Relaxed structures: Ag2GeSiTe4

A uniaxial stress strained Ag2GeSiTe4 along [001]. Positive strain is tensile. Indices refer to the conventional cell of the ordered crystal (Fmm2). The atoms and the rest of the lattice relaxed, so that the only stress is the imposed one.

Ag2GeSiTe4 (Fmm2), relaxed in HSE06 (VASP):
{"group": "Fmm2", "cell": {"a": 8.264, "b": 9.835, "c": 12.171}, "sites": [["Ag", "8b", 0.25, 0.25, 0.4993], ["Ge", "4a", 0, 0, 0.233], ["Si", "4a", 0, 0, 0.7579], ["Te", "8c", 0, 0.2189, 0.6552], ["Te", "8d", 0.2464, 0, 0.8868]]}

Ag2GeSiTe4 (Fmm2), -2% uniaxial strain along [001], relaxed in HSE06 (VASP):
{"group": "Fmm2", "cell": {"a": 8.321, "b": 9.877, "c": 11.935}, "sites": [["Ag", "8b", 0.25, 0.25, 0.4992], ["Ge", "4a", 0, 0, 0.2313], ["Si", "4a", 0, 0, 0.7581], ["Te", "8c", 0, 0.2195, 0.6553], ["Te", "8d", 0.2466, 0, 0.8876]]}

Ag2GeSiTe4 (Fmm2), -2% uniaxial strain along [001], relaxed in PBEsol (VASP):
{"group": "Fmm2", "cell": {"a": 8.328, "b": 9.822, "c": 11.482}, "sites": [["Ag", "8b", 0.25, 0.25, 0.499], ["Ge", "4a", 0, 0, 0.2275], ["Si", "4a", 0, 0, 0.7577], ["Te", "8c", 0, 0.2251, 0.6537], ["Te", "8d", 0.249, 0, 0.8914]]}

Ag2GeSiTe4 (Fmm2), -2% uniaxial strain along [001], relaxed in r2SCAN (VASP):
{"group": "Fmm2", "cell": {"a": 8.336, "b": 9.895, "c": 11.811}, "sites": [["Ag", "8b", 0.25, 0.25, 0.4986], ["Ge", "4a", 0, 0, 0.2304], ["Si", "4a", 0, 0, 0.7577], ["Te", "8c", 0, 0.2211, 0.6548], ["Te", "8d", 0.2475, 0, 0.8893]]}

Ag2GeSiTe4 (Fmm2), -1% uniaxial strain along [001], relaxed in HSE06 (VASP):
{"group": "Fmm2", "cell": {"a": 8.291, "b": 9.855, "c": 12.057}, "sites": [["Ag", "8b", 0.25, 0.25, 0.4992], ["Ge", "4a", 0, 0, 0.2323], ["Si", "4a", 0, 0, 0.7579], ["Te", "8c", 0, 0.2192, 0.6552], ["Te", "8d", 0.2464, 0, 0.8872]]}

Ag2GeSiTe4 (Fmm2), -1% uniaxial strain along [001], relaxed in PBEsol (VASP):
{"group": "Fmm2", "cell": {"a": 8.293, "b": 9.8, "c": 11.599}, "sites": [["Ag", "8b", 0.25, 0.25, 0.499], ["Ge", "4a", 0, 0, 0.2285], ["Si", "4a", 0, 0, 0.7575], ["Te", "8c", 0, 0.2247, 0.6536], ["Te", "8d", 0.2489, 0, 0.8912]]}

Ag2GeSiTe4 (Fmm2), -1% uniaxial strain along [001], relaxed in r2SCAN (VASP):
{"group": "Fmm2", "cell": {"a": 8.303, "b": 9.873, "c": 11.932}, "sites": [["Ag", "8b", 0.25, 0.25, 0.4986], ["Ge", "4a", 0, 0, 0.2312], ["Si", "4a", 0, 0, 0.7577], ["Te", "8c", 0, 0.2206, 0.6547], ["Te", "8d", 0.2475, 0, 0.889]]}

Ag2GeSiTe4 (Fmm2), +1% uniaxial strain along [001], relaxed in HSE06 (VASP):
{"group": "Fmm2", "cell": {"a": 8.236, "b": 9.81, "c": 12.3}, "sites": [["Ag", "8b", 0.25, 0.25, 0.4994], ["Ge", "4a", 0, 0, 0.2338], ["Si", "4a", 0, 0, 0.7579], ["Te", "8c", 0, 0.2184, 0.6551], ["Te", "8d", 0.2463, 0, 0.8864]]}

Ag2GeSiTe4 (Fmm2), +1% uniaxial strain along [001], relaxed in PBEsol (VASP):
{"group": "Fmm2", "cell": {"a": 8.224, "b": 9.757, "c": 11.833}, "sites": [["Ag", "8b", 0.25, 0.25, 0.4989], ["Ge", "4a", 0, 0, 0.2304], ["Si", "4a", 0, 0, 0.7574], ["Te", "8c", 0, 0.2238, 0.6533], ["Te", "8d", 0.2487, 0, 0.8906]]}

Ag2GeSiTe4 (Fmm2), +1% uniaxial strain along [001], relaxed in r2SCAN (VASP):
{"group": "Fmm2", "cell": {"a": 8.245, "b": 9.827, "c": 12.173}, "sites": [["Ag", "8b", 0.25, 0.25, 0.4988], ["Ge", "4a", 0, 0, 0.2328], ["Si", "4a", 0, 0, 0.7577], ["Te", "8c", 0, 0.2196, 0.6545], ["Te", "8d", 0.2474, 0, 0.8882]]}

Ag2GeSiTe4 (Fmm2), +2% uniaxial strain along [001], relaxed in HSE06 (VASP):
{"group": "Fmm2", "cell": {"a": 8.211, "b": 9.787, "c": 12.422}, "sites": [["Ag", "8b", 0.25, 0.25, 0.4996], ["Ge", "4a", 0, 0, 0.2346], ["Si", "4a", 0, 0, 0.7579], ["Te", "8c", 0, 0.2179, 0.655], ["Te", "8d", 0.2463, 0, 0.8859]]}

Ag2GeSiTe4 (Fmm2), +2% uniaxial strain along [001], relaxed in PBEsol (VASP):
{"group": "Fmm2", "cell": {"a": 8.197, "b": 9.733, "c": 11.95}, "sites": [["Ag", "8b", 0.25, 0.25, 0.499], ["Ge", "4a", 0, 0, 0.2315], ["Si", "4a", 0, 0, 0.7573], ["Te", "8c", 0, 0.2234, 0.6531], ["Te", "8d", 0.2484, 0, 0.8903]]}

Ag2GeSiTe4 (Fmm2), +2% uniaxial strain along [001], relaxed in r2SCAN (VASP):
{"group": "Fmm2", "cell": {"a": 8.22, "b": 9.803, "c": 12.293}, "sites": [["Ag", "8b", 0.25, 0.25, 0.4989], ["Ge", "4a", 0, 0, 0.2338], ["Si", "4a", 0, 0, 0.7576], ["Te", "8c", 0, 0.2193, 0.6543], ["Te", "8d", 0.2471, 0, 0.8878]]}

Ag2GeSiTe4 (Fmm2), +2% uniaxial strain along [001], other dimensions held, relaxed in HSE06 (VASP):
{"group": "Fmm2", "cell": {"a": 8.262, "b": 9.833, "c": 12.422}, "sites": [["Ag", "8b", 0.25, 0.25, 0.4999], ["Ge", "4a", 0, 0, 0.2351], ["Si", "4a", 0, 0, 0.7576], ["Te", "8c", 0, 0.2177, 0.6547], ["Te", "8d", 0.2454, 0, 0.8858]]}

Ag2GeSiTe4 (Fmm2), +2% uniaxial strain along [001], other dimensions held, relaxed in PBEsol (VASP):
{"group": "Fmm2", "cell": {"a": 8.259, "b": 9.778, "c": 11.95}, "sites": [["Ag", "8b", 0.25, 0.25, 0.4994], ["Ge", "4a", 0, 0, 0.2322], ["Si", "4a", 0, 0, 0.7569], ["Te", "8c", 0, 0.2232, 0.6526], ["Te", "8d", 0.2473, 0, 0.8902]]}

Ag2GeSiTe4 (Fmm2), +2% uniaxial strain along [001], other dimensions held, relaxed in r2SCAN (VASP):
{"group": "Fmm2", "cell": {"a": 8.274, "b": 9.85, "c": 12.293}, "sites": [["Ag", "8b", 0.25, 0.25, 0.4992], ["Ge", "4a", 0, 0, 0.2344], ["Si", "4a", 0, 0, 0.7573], ["Te", "8c", 0, 0.2189, 0.654], ["Te", "8d", 0.2463, 0, 0.8877]]}
